Crystal record: NiCu2Hg (P4/mmm)

This crystal was modelled from NiCu2Zn (P4/mmm) by replacing Zn by Hg.

The geometry is from LDA (our DFT code, 420 eV cutoff) under symmetry constraints. Values from the machine-learned potential PET-OMat-S, r2SCAN (our DFT code) and PBEsol (VASP) follow a separate relaxation.

Computing times, on virtual CPUs of a shared Intel Xeon (Granite Rapids) server
Method | k-points | One run
LDA (our DFT code) | 11×11×11 | 38 s on 1 CPU
PBEsol (VASP) | 11×11×11 | not given
r2SCAN (our DFT code) | 11×11×11 | 65 s on 1 CPU
PET-OMat-S | n/a | under 1 s on 1 CPU
One run is the wall time to compute the 4-atom cell from scratch, at fixed geometry with those k-points, plus any analysis of its bands, orbitals and charges, which differs between methods.

The density of states is a broadened average over interpolated bands, and can be 20% or more from the value at the Fermi level itself. The properties listed below are for a state with no moment on Ni. The Fermi velocity is from interpolated bands, which at times puts it 10 to 20% too low.

The crystal is tetragonal (P4/mmm). Its primitive cell in extended XYZ format, in Å:
4
Lattice="3.6727 0 0 0 3.6727 0 0 0 3.7513" pbc="T T T"
Ni 0 0 0
Cu 0 1.836 1.876
Cu 1.836 0 1.876
Hg 1.836 1.836 0

Property | LDA | PET-OMat-S | r2SCAN | PBEsol
Formation energy (eV/atom) | 0.065 | 0.132 | 0.135 | 0.082
Volume per atom (Å³) | 12.65 | 13.79 | 13.33 | 13.20
Bulk modulus (GPa) | 178 | 133 | n/a | n/a
Density of states at E_F (states/eV per atom) | 0.29 | n/a | 0.30 | 0.31
Shear modulus (GPa) | 64 | 44 | n/a | n/a
Debye temperature from elasticity (K) | 322 | 273 | n/a | n/a
Highest phonon at Γ (cm⁻¹) | 233 | 211 | 217 | n/a
Mean Fermi velocity (10⁵ m/s) | 5.9 | n/a | 5.8 | 5.6

It has no band gap in LDA.

At 0 K, LDA finds no imaginary vibration at the zone centre. In LDA it is unstable against its elements.